Relaxed structures: Nb2Cr3Mo

In Nb2Cr3Mo, every Cr atom was replaced by V, Mn, Fe or Co. Each began in the structure of Nb2Cr3Mo, and the atoms and the lattice relaxed within its symmetry.

Nb2Cr3Mo (R-3m), relaxed in r2SCAN+rVV10:
{"group": "R-3m", "cell": {"a": 4.949, "c": 12.324}, "sites": [["Cr", "9e", 0, 0.5, 0], ["Mo", "3b", 0, 0, 0.5], ["Nb", "6c", 0, 0, 0.1228]]}

Nb2Cr3Mo (R-3m), relaxed in HISS:
{"group": "R-3m", "cell": {"a": 4.879, "c": 12.477}, "sites": [["Cr", "9e", 0, 0.5, 0], ["Mo", "3b", 0, 0, 0.5], ["Nb", "6c", 0, 0, 0.1221]]}

Nb2V3Mo (R-3m), relaxed in PBEsol:
{"group": "R-3m", "cell": {"a": 5.074, "c": 12.302}, "sites": [["Mo", "3a", 0, 0, 0], ["Nb", "6c", 0, 0, 0.3755], ["V", "9d", 0, 0.5, 0.5]]}

Nb2V3Mo (R-3m), relaxed in r2SCAN+rVV10:
{"group": "R-3m", "cell": {"a": 5.11, "c": 12.324}, "sites": [["Mo", "3a", 0, 0, 0], ["Nb", "6c", 0, 0, 0.3756], ["V", "9d", 0, 0.5, 0.5]]}

Nb2V3Mo (R-3m), relaxed in HSE06:
{"group": "R-3m", "cell": {"a": 5.098, "c": 12.279}, "sites": [["Mo", "3a", 0, 0, 0], ["Nb", "6c", 0, 0, 0.3758], ["V", "9d", 0, 0.5, 0.5]]}

Nb2V3Mo (R-3m), relaxed in HISS:
{"group": "R-3m", "cell": {"a": 5.08, "c": 12.272}, "sites": [["Mo", "3a", 0, 0, 0], ["Nb", "6c", 0, 0, 0.3759], ["V", "9d", 0, 0.5, 0.5]]}

Nb2Mn3Mo (R-3m), spin-polarized, relaxed in PBEsol:
{"group": "R-3m", "cell": {"a": 4.942, "c": 11.799}, "sites": [["Mn", "9d", 0, 0.5, 0.5], ["Mo", "3a", 0, 0, 0], ["Nb", "6c", 0, 0, 0.3761]]}

Nb2Mn3Mo (R-3m), spin-polarized, relaxed in r2SCAN+rVV10 (doubtful):
{"group": "R-3m", "cell": {"a": 5.032, "c": 11.944}, "sites": [["Mn", "9d", 0, 0.5, 0.5], ["Mo", "3a", 0, 0, 0], ["Nb", "6c", 0, 0, 0.3755]]}

Nb2Fe3Mo (R-3m), relaxed in PBEsol:
{"group": "R-3m", "cell": {"a": 4.917, "c": 11.52}, "sites": [["Fe", "9d", 0, 0.5, 0.5], ["Mo", "3a", 0, 0, 0], ["Nb", "6c", 0, 0, 0.3754]]}

Nb2Fe3Mo (R-3m), relaxed in r2SCAN+rVV10:
{"group": "R-3m", "cell": {"a": 4.942, "c": 11.502}, "sites": [["Fe", "9d", 0, 0.5, 0.5], ["Mo", "3a", 0, 0, 0], ["Nb", "6c", 0, 0, 0.375]]}

Nb2Fe3Mo (R-3m), relaxed in HSE06:
{"group": "R-3m", "cell": {"a": 4.97, "c": 11.273}, "sites": [["Fe", "9d", 0, 0.5, 0.5], ["Mo", "3a", 0, 0, 0], ["Nb", "6c", 0, 0, 0.3727]]}

Nb2Fe3Mo (R-3m), relaxed in HISS:
{"group": "R-3m", "cell": {"a": 5.009, "c": 11.087}, "sites": [["Fe", "9d", 0, 0.5, 0.5], ["Mo", "3a", 0, 0, 0], ["Nb", "6c", 0, 0, 0.3712]]}

Nb2Co3Mo (R-3m), relaxed in PBEsol:
{"group": "R-3m", "cell": {"a": 4.869, "c": 11.702}, "sites": [["Co", "9d", 0, 0.5, 0.5], ["Mo", "3a", 0, 0, 0], ["Nb", "6c", 0, 0, 0.3749]]}

Nb2Co3Mo (R-3m), relaxed in r2SCAN+rVV10:
{"group": "R-3m", "cell": {"a": 4.896, "c": 11.671}, "sites": [["Co", "9d", 0, 0.5, 0.5], ["Mo", "3a", 0, 0, 0], ["Nb", "6c", 0, 0, 0.3754]]}

Nb2Co3Mo (R-3m), relaxed in HSE06:
{"group": "R-3m", "cell": {"a": 4.916, "c": 11.53}, "sites": [["Co", "9d", 0, 0.5, 0.5], ["Mo", "3a", 0, 0, 0], ["Nb", "6c", 0, 0, 0.3775]]}

Nb2Co3Mo (R-3m), relaxed in HISS:
{"group": "R-3m", "cell": {"a": 4.928, "c": 11.418}, "sites": [["Co", "9d", 0, 0.5, 0.5], ["Mo", "3a", 0, 0, 0], ["Nb", "6c", 0, 0, 0.3787]]}

Nb2V3Mo (R-3m), held on the lattice of Nb2Cr3Mo, relaxed in r2SCAN:
{"group": "R-3m", "cell": {"a": 4.96, "c": 12.353}, "sites": [["Mo", "3b", 0, 0, 0.5], ["Nb", "6c", 0, 0, 0.1246], ["V", "9e", 0, 0.5, 0]]}

Nb2V3Mo (R-3m), held on the lattice of Nb2Cr3Mo, relaxed in PBEsol:
{"group": "R-3m", "cell": {"a": 4.935, "c": 12.235}, "sites": [["Mo", "3b", 0, 0, 0.5], ["Nb", "6c", 0, 0, 0.1246], ["V", "9e", 0, 0.5, 0]]}

Nb2V3Mo (R-3m), held on the lattice of Nb2Cr3Mo, relaxed in r2SCAN+rVV10:
{"group": "R-3m", "cell": {"a": 4.949, "c": 12.324}, "sites": [["Mo", "3b", 0, 0, 0.5], ["Nb", "6c", 0, 0, 0.1246], ["V", "9e", 0, 0.5, 0]]}

Nb2V3Mo (R-3m), held on the lattice of Nb2Cr3Mo, relaxed in HSE06:
{"group": "R-3m", "cell": {"a": 4.904, "c": 12.434}, "sites": [["Mo", "3b", 0, 0, 0.5], ["Nb", "6c", 0, 0, 0.1245], ["V", "9e", 0, 0.5, 0]]}

Nb2V3Mo (R-3m), held on the lattice of Nb2Cr3Mo, relaxed in HISS:
{"group": "R-3m", "cell": {"a": 4.879, "c": 12.476}, "sites": [["Mo", "3b", 0, 0, 0.5], ["Nb", "6c", 0, 0, 0.1244], ["V", "9e", 0, 0.5, 0]]}
